Al2GeO5 (Cmcm)

This crystal was built from Al2TiO5 (Cmcm) by replacing Ti by Ge.

Our DFT code relaxed the cell in r2SCAN, with our DFT code's soft PAW datasets, plane waves to 500 eV, Gaussian smearing of 0.02 eV. That geometry also served for the hybrid HSE06 (VASP). A copy was also relaxed with PBEsol (our DFT code) and the machine-learned potential MACE-MPA-0.

Computing times, on virtual CPUs of a shared AMD EPYC server
Method | k-points | One run
r2SCAN (our DFT code) | 7×7×3 | 43 s on 1 CPU
PBEsol (our DFT code) | 7×7×3 | 26 s on 1 CPU
r2SCAN+D3(BJ) (our DFT code) | 7×7×3 | 21 s on 1 CPU
DSH (our DFT code) | 4×4×2 | 88 s on 1 CPU
HSE06 (VASP) | 4×4×2 | not given
HSE06+BSE (VASP) | 6×6×2 | not given
MACE-MPA-0 | n/a | under 1 s on 1 CPU
One run is the wall time to compute the 16-atom cell from scratch, at fixed geometry with those k-points, plus any analysis of its bands, orbitals and charges, which differs between methods. One run of DSH (our DFT code) leaves out the run for its permittivity. The time of a method with +BSE in its name includes its semilocal bands and screening, but not the run whose gap it borrows.

Property | r2SCAN | HSE06 | PBEsol | MACE-MPA-0
Band gap (eV) | 4.88 | 6.04 | 4.01 | n/a
Formation energy (eV/atom) | −2.705 | n/a | −2.551 | −2.638
Volume per atom (Å³) | 9.85 | n/a | 9.96 | 10.17
Mean static permittivity | 11.7 | n/a | 11.6 | n/a
Bulk modulus (GPa) | n/a | n/a | 203 | 186
Harmonic-mean electron mass (m_e) | 0.453 | n/a | 0.429 | n/a
Harmonic-mean hole mass (m_e) | 2.09 | n/a | 2.25 | n/a
Long-wavelength refractive index | 1.78 | n/a | 1.85 | n/a
Shear modulus (GPa) | n/a | n/a | 102 | 96

In r2SCAN the gap is direct; the valence edge is mainly O p; the conduction edge is mainly Ge s and O s. The hybrid DSH in our DFT code disagrees on the band gap, giving 7.92 eV. Excitons were added by the Bethe-Salpeter equation (HSE06+BSE, in VASP), on PBEsol bands moved rigidly to the gap of HSE06. The equation's k-mesh and limited bands can put its refractive index 5% off, or 10% near the absorption edge. HSE06's gap is often 1 to 3 eV too narrow in a wide-gap crystal, and about 1 eV in a thin film, which puts the excitons too low by as much, and an index up to 15% too high. In HSE06+BSE, the mean refractive index at 589 nm is 1.87.

At 0 K, r2SCAN finds no imaginary vibration at the zone centre.

Orthorhombic, Cmcm (No. 63), with a = 3.580 Å, b = 9.339 Å, c = 9.429 Å
O 4c (0, 0.246, 3/4), 8f (0, 0.050, 0.115), 8f (0, 0.312, 0.078)
Al 8f (0, 0.137, 0.562)
Ge 4c (0, 0.184, 1/4)

Al has 6 O at 1.81 to 2.10 Å; Ge has 6 O at 1.79 to 2.02 Å.